Relaxed structures: SnSSe

In SnSSe, every Sn atom was replaced by Ge, Mo or Hf. Each began in the structure of SnSSe, and the atoms and the lattice relaxed within its symmetry.

SnSSe (Pm), relaxed in r2SCAN+rVV10 (VASP):
{"group": "Pm", "cell": {"a": 6.483, "b": 3.747, "c": 12.209, "beta": 90.3}, "sites": [["S", "1a", 0.3356, 0, 0.8794], ["S", "1b", 0.1702, 0.5, 0.1148], ["S", "1b", 0.8295, 0.5, 0.3801], ["S", "1b", 0.834, 0.5, 0.8795], ["Se", "1a", 0.3287, 0, 0.3666], ["Se", "1a", 0.6646, 0, 0.6295], ["Se", "1a", 0.6715, 0, 0.1287], ["Se", "1b", 0.1659, 0.5, 0.6292], ["Sn", "1a", 0.0045, 0, 0.9972], ["Sn", "1a", 0.9954, 0, 0.4987], ["Sn", "1b", 0.499, 0.5, 0.4981], ["Sn", "1b", 0.5011, 0.5, 0.9981]]}

GeSSe (Pm), relaxed in rev-vdW-DF2 (VASP):
{"group": "Pm", "cell": {"a": 6.119, "b": 3.52, "c": 11.901, "beta": 90.01}, "sites": [["Ge", "1a", 0.0044, 0, 0.0032], ["Ge", "1a", 0.9945, 0, 0.5021], ["Ge", "1b", 0.4989, 0.5, 0.002], ["Ge", "1b", 0.5009, 0.5, 0.5011], ["S", "1a", 0.3355, 0, 0.1192], ["S", "1b", 0.1689, 0.5, 0.8873], ["S", "1b", 0.829, 0.5, 0.618], ["S", "1b", 0.8351, 0.5, 0.1189], ["Se", "1a", 0.3301, 0, 0.6319], ["Se", "1a", 0.6676, 0, 0.3711], ["Se", "1a", 0.6689, 0, 0.8734], ["Se", "1b", 0.1661, 0.5, 0.372]]}

MoSSe (Pm), relaxed in r2SCAN+rVV10 (VASP):
{"group": "Pm", "cell": {"a": 5.869, "b": 3.244, "c": 12.395, "beta": 92.36}, "sites": [["Mo", "1a", 0.046, 0, 0.0026], ["Mo", "1a", 0.9492, 0, 0.4918], ["Mo", "1b", 0.4296, 0.5, 0.9895], ["Mo", "1b", 0.5704, 0.5, 0.5058], ["S", "1a", 0.3108, 0, 0.8588], ["S", "1b", 0.1696, 0.5, 0.1328], ["S", "1b", 0.8097, 0.5, 0.8969], ["S", "1b", 0.8304, 0.5, 0.3614], ["Se", "1a", 0.3272, 0, 0.3833], ["Se", "1a", 0.6719, 0, 0.1148], ["Se", "1a", 0.6917, 0, 0.6502], ["Se", "1b", 0.1936, 0.5, 0.6121]]}

MoSSe (Pm), relaxed in rev-vdW-DF2 (VASP):
{"group": "Pm", "cell": {"a": 5.885, "b": 3.237, "c": 12.175, "beta": 92.04}, "sites": [["Mo", "1a", 0.0461, 0, 0.0031], ["Mo", "1a", 0.949, 0, 0.4909], ["Mo", "1b", 0.4308, 0.5, 0.9891], ["Mo", "1b", 0.5695, 0.5, 0.5059], ["S", "1a", 0.3103, 0, 0.8555], ["S", "1b", 0.1708, 0.5, 0.1362], ["S", "1b", 0.81, 0.5, 0.8953], ["S", "1b", 0.8296, 0.5, 0.3576], ["Se", "1a", 0.3274, 0, 0.3805], ["Se", "1a", 0.6719, 0, 0.1176], ["Se", "1a", 0.692, 0, 0.654], ["Se", "1b", 0.1926, 0.5, 0.6142]]}

HfSSe (Pm), relaxed in r2SCAN+rVV10 (VASP):
{"group": "Pm", "cell": {"a": 6.38, "b": 3.686, "c": 12.127, "beta": 90.55}, "sites": [["Hf", "1a", 0.0067, 0, 0.9964], ["Hf", "1a", 0.9932, 0, 0.4973], ["Hf", "1b", 0.4981, 0.5, 0.4978], ["Hf", "1b", 0.5019, 0.5, 0.9963], ["S", "1a", 0.337, 0, 0.8808], ["S", "1b", 0.1722, 0.5, 0.1128], ["S", "1b", 0.8275, 0.5, 0.3831], ["S", "1b", 0.834, 0.5, 0.8816], ["Se", "1a", 0.326, 0, 0.3674], ["Se", "1a", 0.6635, 0, 0.6295], ["Se", "1a", 0.6741, 0, 0.1284], ["Se", "1b", 0.1657, 0.5, 0.6286]]}

HfSSe (Pm), relaxed in rev-vdW-DF2 (VASP):
{"group": "Pm", "cell": {"a": 6.357, "b": 3.674, "c": 12.043, "beta": 90.54}, "sites": [["Hf", "1a", 0.0064, 0, 0.9964], ["Hf", "1a", 0.9934, 0, 0.497], ["Hf", "1b", 0.4982, 0.5, 0.4977], ["Hf", "1b", 0.5017, 0.5, 0.996], ["S", "1a", 0.3369, 0, 0.8784], ["S", "1b", 0.172, 0.5, 0.1152], ["S", "1b", 0.8278, 0.5, 0.3805], ["S", "1b", 0.834, 0.5, 0.8791], ["Se", "1a", 0.3261, 0, 0.3644], ["Se", "1a", 0.6637, 0, 0.6323], ["Se", "1a", 0.674, 0, 0.1313], ["Se", "1b", 0.1658, 0.5, 0.6315]]}
